Relaxed structures: VPO5

In VPO5, every V atom was replaced by Nb or Ta. Each began in the structure of VPO5, and the atoms and the lattice relaxed within its symmetry.

VPO5 (C2/c), unstable to distortion according to a learned potential, relaxed in r2SCAN (VASP):
{"group": "C2/c", "cell": {"a": 7.155, "b": 7.166, "c": 6.984, "beta": 119.08}, "sites": [["O", "4e", 0, 0.0604, 0.25], ["O", "8f", 0.0015, 0.2525, 0.9303], ["O", "8f", 0.1963, 0.4981, 0.3475], ["P", "4e", 0, 0.3771, 0.75], ["V", "4a", 0, 0, 0]]}

VPO5 (C2/c), unstable to distortion according to a learned potential, relaxed in WC (SIESTA):
{"group": "C2/c", "cell": {"a": 7.183, "b": 7.191, "c": 6.996, "beta": 119.18}, "sites": [["O", "4e", 0, 0.0587, 0.75], ["O", "8f", 0.002, 0.2522, 0.4341], ["O", "8f", 0.1973, 0.495, 0.8477], ["P", "4e", 0, 0.3771, 0.25], ["V", "4a", 0, 0, 0]]}

NbPO5 (C2/c), unstable to distortion according to a learned potential, relaxed in r2SCAN (VASP):
{"group": "C2/c", "cell": {"a": 7.461, "b": 7.388, "c": 7.414, "beta": 119.54}, "sites": [["Nb", "4a", 0, 0, 0], ["O", "4e", 0, 0.0696, 0.25], ["O", "8f", 0.0008, 0.2574, 0.5815], ["O", "8f", 0.1914, 0.4965, 0.8464], ["P", "4e", 0, 0.3781, 0.75]]}

NbPO5 (C2/c), unstable to distortion according to a learned potential, relaxed in PBEsol (VASP):
{"group": "C2/c", "cell": {"a": 7.422, "b": 7.532, "c": 7.415, "beta": 119.13}, "sites": [["Nb", "4a", 0, 0, 0], ["O", "4e", 0, 0.0671, 0.25], ["O", "8f", 0.0083, 0.252, 0.5841], ["O", "8f", 0.1923, 0.4887, 0.8514], ["P", "4e", 0, 0.371, 0.75]]}

NbPO5 (C2/c), unstable to distortion according to a learned potential, relaxed in LAK (VASP):
{"group": "C2/c", "cell": {"a": 7.522, "b": 7.285, "c": 7.44, "beta": 119.76}, "sites": [["Nb", "4a", 0, 0, 0], ["O", "4e", 0, 0.0711, 0.25], ["O", "8f", 0.0047, 0.2623, 0.921], ["O", "8f", 0.1909, 0.4956, 0.3429], ["P", "4e", 0, 0.385, 0.75]]}

NbPO5 (C2/c), unstable to distortion according to a learned potential, relaxed in WC (SIESTA):
{"group": "C2/c", "cell": {"a": 7.489, "b": 7.387, "c": 7.431, "beta": 119.71}, "sites": [["Nb", "4a", 0, 0, 0], ["O", "4e", 0, 0.0691, 0.25], ["O", "8f", 0.0006, 0.2581, 0.9226], ["O", "8f", 0.1924, 0.4987, 0.3462], ["P", "4e", 0, 0.379, 0.75]]}

TaPO5 (C2/c), relaxed in r2SCAN (VASP):
{"group": "C2/c", "cell": {"a": 7.45, "b": 7.378, "c": 7.422, "beta": 119.57}, "sites": [["O", "4e", 0, 0.0714, 0.25], ["O", "8f", 0.0012, 0.2577, 0.5816], ["O", "8f", 0.1913, 0.4969, 0.8467], ["P", "4e", 0, 0.378, 0.75], ["Ta", "4a", 0, 0, 0]]}

TaPO5 (C2/c), relaxed in PBEsol (VASP):
{"group": "C2/c", "cell": {"a": 7.422, "b": 7.514, "c": 7.431, "beta": 119.21}, "sites": [["O", "4e", 0, 0.0693, 0.25], ["O", "8f", 0.008, 0.2529, 0.5841], ["O", "8f", 0.192, 0.4899, 0.8512], ["P", "4e", 0, 0.3716, 0.75], ["Ta", "4a", 0, 0, 0]]}

TaPO5 (C2/c), relaxed in LAK (VASP):
{"group": "C2/c", "cell": {"a": 7.5, "b": 7.28, "c": 7.441, "beta": 119.76}, "sites": [["O", "4e", 0, 0.0726, 0.25], ["O", "8f", 0.004, 0.2622, 0.9208], ["O", "8f", 0.1911, 0.4958, 0.3435], ["P", "4e", 0, 0.3844, 0.75], ["Ta", "4a", 0, 0, 0]]}

TaPO5 (C2/c), relaxed in WC (SIESTA):
{"group": "C2/c", "cell": {"a": 7.457, "b": 7.39, "c": 7.416, "beta": 119.65}, "sites": [["O", "4e", 0, 0.0704, 0.25], ["O", "8f", 0.0007, 0.2575, 0.5775], ["O", "8f", 0.1926, 0.4995, 0.3473], ["P", "4e", 0, 0.3778, 0.75], ["Ta", "4a", 0, 0, 0]]}

TaPO5 (C2/c), held on the lattice of VPO5, relaxed in r2SCAN (VASP):
{"group": "C2/c", "cell": {"a": 7.154, "b": 7.166, "c": 6.984, "beta": 119.08}, "sites": [["O", "4e", 0, 0.0952, 0.25], ["O", "8f", 0.0178, 0.267, 0.9337], ["O", "8f", 0.1897, 0.4795, 0.3342], ["P", "4e", 0, 0.3921, 0.75], ["Ta", "4a", 0, 0, 0]]}

TaPO5 (C2/c), held on the lattice of VPO5, relaxed in PBEsol (VASP):
{"group": "C2/c", "cell": {"a": 7.145, "b": 7.266, "c": 6.987, "beta": 118.8}, "sites": [["O", "4e", 0, 0.0943, 0.25], ["O", "8f", 0.015, 0.2638, 0.9337], ["O", "8f", 0.19, 0.4833, 0.3363], ["P", "4e", 0, 0.3879, 0.75], ["Ta", "4a", 0, 0, 0]]}

TaPO5 (C2/c), held on the lattice of VPO5, relaxed in LAK (VASP):
{"group": "C2/c", "cell": {"a": 7.206, "b": 7.105, "c": 7.025, "beta": 119.26}, "sites": [["O", "4e", 0, 0.0945, 0.75], ["O", "8f", 0.0203, 0.27, 0.4342], ["O", "8f", 0.1899, 0.4754, 0.8327], ["P", "4e", 0, 0.3964, 0.25], ["Ta", "4a", 0, 0, 0]]}

TaPO5 (C2/c), held on the lattice of VPO5, relaxed in WC (SIESTA):
{"group": "C2/c", "cell": {"a": 7.183, "b": 7.193, "c": 6.997, "beta": 119.17}, "sites": [["O", "4e", 0, 0.094, 0.75], ["O", "8f", 0.0185, 0.2661, 0.4375], ["O", "8f", 0.1907, 0.4768, 0.8346], ["P", "4e", 0, 0.3914, 0.25], ["Ta", "4a", 0, 0, 0]]}
